Relaxed structures: Mg5Zn3O8

In Mg5Zn3O8, one Mg atom in 10 (site 2 of 3) was replaced by Li, Ca or Sb. All runs used one cell of 32 atoms, in which the atoms and the lattice relaxed.

Mg5Zn3O8 (P2/m), relaxed in r2SCAN+D3(BJ):
{"group": "P2/m", "cell": {"a": 5.159, "b": 2.981, "c": 9.856, "beta": 100.05}, "sites": [["Mg", "1b", 0, 0.5, 0], ["Mg", "2m", 0.2505, 0, 0.2506], ["Mg", "2n", 0.2507, 0.5, 0.7515], ["O", "2m", 0.121, 0, 0.8742], ["O", "2m", 0.376, 0, 0.6291], ["O", "2n", 0.1237, 0.5, 0.3715], ["O", "2n", 0.3723, 0.5, 0.1274], ["Zn", "1c", 0, 0, 0.5], ["Zn", "1d", 0.5, 0, 0], ["Zn", "1h", 0.5, 0.5, 0.5]]}

Li substituting for Mg (site 2 of 3) in Mg5Zn3O8 (P2/m), 1 in 10, spin-polarized, relaxed in r2SCAN:
{"group": "C2/m", "cell": {"a": 10.314, "b": 5.995, "c": 10.267, "beta": 108.93}, "sites": [["Li", "2a", 0, 0, 0], ["Mg", "2b", 0, 0.5, 0], ["Mg", "4i", 0.2481, 0, 0.2443], ["Mg", "4i", 0.2492, 0, 0.751], ["Mg", "8j", 0.0004, 0.2478, 0.2468], ["O", "4i", 0.1199, 0.5, 0.8715], ["O", "4i", 0.1233, 0, 0.3698], ["O", "4i", 0.124, 0.5, 0.3719], ["O", "4i", 0.1246, 0, 0.8716], ["O", "8j", 0.1258, 0.2503, 0.6273], ["O", "8j", 0.1296, 0.2553, 0.1268], ["Zn", "2c", 0, 0, 0.5], ["Zn", "2d", 0, 0.5, 0.5], ["Zn", "4e", 0.25, 0.25, 0], ["Zn", "4f", 0.25, 0.25, 0.5]]}

Li substituting for Mg (site 2 of 3) in Mg5Zn3O8 (P2/m), 1 in 10, spin-polarized, relaxed in PBEsol:
{"group": "C2/m", "cell": {"a": 10.33, "b": 6.003, "c": 10.274, "beta": 109.0}, "sites": [["Li", "2a", 0, 0, 0], ["Mg", "2b", 0, 0.5, 0], ["Mg", "4i", 0.2476, 0, 0.2439], ["Mg", "4i", 0.2496, 0, 0.7513], ["Mg", "8j", 0.0002, 0.2475, 0.2468], ["O", "4i", 0.1203, 0.5, 0.8715], ["O", "4i", 0.1235, 0, 0.3709], ["O", "4i", 0.1236, 0.5, 0.3728], ["O", "4i", 0.1248, 0, 0.8715], ["O", "8j", 0.1256, 0.2504, 0.6267], ["O", "8j", 0.129, 0.2552, 0.1272], ["Zn", "2c", 0, 0, 0.5], ["Zn", "2d", 0, 0.5, 0.5], ["Zn", "4e", 0.25, 0.25, 0], ["Zn", "4f", 0.25, 0.25, 0.5]]}

Li substituting for Mg (site 2 of 3) in Mg5Zn3O8 (P2/m), 1 in 10, spin-polarized, relaxed in r2SCAN+D3(BJ):
{"group": "C2/m", "cell": {"a": 10.272, "b": 5.968, "c": 10.224, "beta": 108.99}, "sites": [["Li", "2a", 0, 0, 0], ["Mg", "2b", 0, 0.5, 0], ["Mg", "4i", 0.2477, 0, 0.2444], ["Mg", "4i", 0.2487, 0, 0.7509], ["Mg", "8j", 0.0006, 0.2482, 0.247], ["O", "4i", 0.1201, 0.5, 0.8717], ["O", "4i", 0.1233, 0, 0.3696], ["O", "4i", 0.1241, 0.5, 0.3715], ["O", "4i", 0.1242, 0, 0.8721], ["O", "8j", 0.1257, 0.2504, 0.6276], ["O", "8j", 0.1294, 0.2553, 0.1264], ["Zn", "2c", 0, 0, 0.5], ["Zn", "2d", 0, 0.5, 0.5], ["Zn", "4e", 0.25, 0.25, 0], ["Zn", "4f", 0.25, 0.25, 0.5]]}

Ca substituting for Mg (site 2 of 3) in Mg5Zn3O8 (P2/m), 1 in 10, relaxed in r2SCAN:
{"group": "C2/m", "cell": {"a": 10.447, "b": 6.05, "c": 10.449, "beta": 109.49}, "sites": [["Ca", "2a", 0, 0, 0], ["Mg", "2b", 0, 0.5, 0], ["Mg", "4i", 0.2482, 0.5, 0.7475], ["Mg", "4i", 0.2494, 0, 0.7471], ["Mg", "8j", 0.0005, 0.2514, 0.2543], ["O", "4i", 0.1233, 0.5, 0.8729], ["O", "4i", 0.1238, 0.5, 0.3743], ["O", "4i", 0.1239, 0, 0.372], ["O", "4i", 0.1272, 0, 0.8646], ["O", "8j", 0.1254, 0.2511, 0.6261], ["O", "8j", 0.1291, 0.2606, 0.1334], ["Zn", "2c", 0, 0, 0.5], ["Zn", "2d", 0, 0.5, 0.5], ["Zn", "4e", 0.25, 0.25, 0], ["Zn", "4f", 0.25, 0.25, 0.5]]}

Ca substituting for Mg (site 2 of 3) in Mg5Zn3O8 (P2/m), 1 in 10, relaxed in PBEsol:
{"group": "C2/m", "cell": {"a": 10.456, "b": 6.057, "c": 10.446, "beta": 109.52}, "sites": [["Ca", "2a", 0, 0, 0], ["Mg", "2b", 0, 0.5, 0], ["Mg", "4i", 0.2483, 0.5, 0.7476], ["Mg", "4i", 0.2494, 0, 0.747], ["Mg", "8j", 0.0005, 0.2513, 0.2545], ["O", "4i", 0.1235, 0.5, 0.873], ["O", "4i", 0.1239, 0.5, 0.3746], ["O", "4i", 0.1239, 0, 0.3724], ["O", "4i", 0.1272, 0, 0.8649], ["O", "8j", 0.1254, 0.251, 0.6258], ["O", "8j", 0.1288, 0.2601, 0.1333], ["Zn", "2c", 0, 0, 0.5], ["Zn", "2d", 0, 0.5, 0.5], ["Zn", "4e", 0.25, 0.25, 0], ["Zn", "4f", 0.25, 0.25, 0.5]]}

Ca substituting for Mg (site 2 of 3) in Mg5Zn3O8 (P2/m), 1 in 10, relaxed in r2SCAN+D3(BJ):
{"group": "C2/m", "cell": {"a": 10.401, "b": 6.023, "c": 10.404, "beta": 109.49}, "sites": [["Ca", "2a", 0, 0, 0], ["Mg", "2b", 0, 0.5, 0], ["Mg", "4i", 0.2482, 0.5, 0.7476], ["Mg", "4i", 0.2493, 0, 0.7468], ["Mg", "8j", 0.0005, 0.2514, 0.2542], ["O", "4i", 0.1232, 0.5, 0.8729], ["O", "4i", 0.1238, 0.5, 0.3742], ["O", "4i", 0.1239, 0, 0.3719], ["O", "4i", 0.1272, 0, 0.8645], ["O", "8j", 0.1255, 0.2511, 0.6262], ["O", "8j", 0.1292, 0.2607, 0.1335], ["Zn", "2c", 0, 0, 0.5], ["Zn", "2d", 0, 0.5, 0.5], ["Zn", "4e", 0.25, 0.25, 0], ["Zn", "4f", 0.25, 0.25, 0.5]]}

Sb substituting for Mg (site 2 of 3) in Mg5Zn3O8 (P2/m), 1 in 10, relaxed in r2SCAN:
{"group": "C2/m", "cell": {"a": 10.629, "b": 6.001, "c": 10.941, "beta": 112.99}, "sites": [["Mg", "2b", 0, 0.5, 0], ["Mg", "4i", 0.2402, 0.5, 0.2623], ["Mg", "4i", 0.2412, 0, 0.2591], ["Mg", "8j", 0.0119, 0.25, 0.7421], ["O", "4i", 0.1188, 0.5, 0.3783], ["O", "4i", 0.1193, 0, 0.3761], ["O", "4i", 0.1389, 0.5, 0.8751], ["O", "4i", 0.1488, 0, 0.8506], ["O", "8j", 0.1092, 0.2641, 0.1467], ["O", "8j", 0.1301, 0.2533, 0.6241], ["Sb", "2a", 0, 0, 0], ["Zn", "2c", 0, 0, 0.5], ["Zn", "2d", 0, 0.5, 0.5], ["Zn", "4e", 0.25, 0.25, 0], ["Zn", "4f", 0.25, 0.25, 0.5]]}

Sb substituting for Mg (site 2 of 3) in Mg5Zn3O8 (P2/m), 1 in 10, relaxed in PBEsol:
{"group": "C2/m", "cell": {"a": 10.544, "b": 6.109, "c": 10.629, "beta": 109.93}, "sites": [["Mg", "2b", 0, 0.5, 0], ["Mg", "4i", 0.248, 0.5, 0.7433], ["Mg", "4i", 0.2493, 0, 0.7404], ["Mg", "8j", 0.0007, 0.2526, 0.7409], ["O", "4i", 0.1223, 0.5, 0.3752], ["O", "4i", 0.1237, 0, 0.3732], ["O", "4i", 0.127, 0, 0.8571], ["O", "4i", 0.1278, 0.5, 0.8752], ["O", "8j", 0.1251, 0.2646, 0.1384], ["O", "8j", 0.1267, 0.2519, 0.6257], ["Sb", "2a", 0, 0, 0], ["Zn", "2c", 0, 0, 0.5], ["Zn", "2d", 0, 0.5, 0.5], ["Zn", "4e", 0.25, 0.25, 0], ["Zn", "4f", 0.25, 0.25, 0.5]]}

Sb substituting for Mg (site 2 of 3) in Mg5Zn3O8 (P2/m), 1 in 10, relaxed in r2SCAN+D3(BJ):
{"group": "C2/m", "cell": {"a": 10.558, "b": 5.983, "c": 10.865, "beta": 112.66}, "sites": [["Mg", "2b", 0, 0.5, 0], ["Mg", "4i", 0.2405, 0.5, 0.2626], ["Mg", "4i", 0.2415, 0, 0.2586], ["Mg", "8j", 0.0117, 0.2501, 0.7421], ["O", "4i", 0.1183, 0.5, 0.378], ["O", "4i", 0.1191, 0, 0.3759], ["O", "4i", 0.1382, 0.5, 0.875], ["O", "4i", 0.1478, 0, 0.8505], ["O", "8j", 0.1102, 0.2642, 0.1464], ["O", "8j", 0.1304, 0.2533, 0.6241], ["Sb", "2a", 0, 0, 0], ["Zn", "2c", 0, 0, 0.5], ["Zn", "2d", 0, 0.5, 0.5], ["Zn", "4e", 0.25, 0.25, 0], ["Zn", "4f", 0.25, 0.25, 0.5]]}
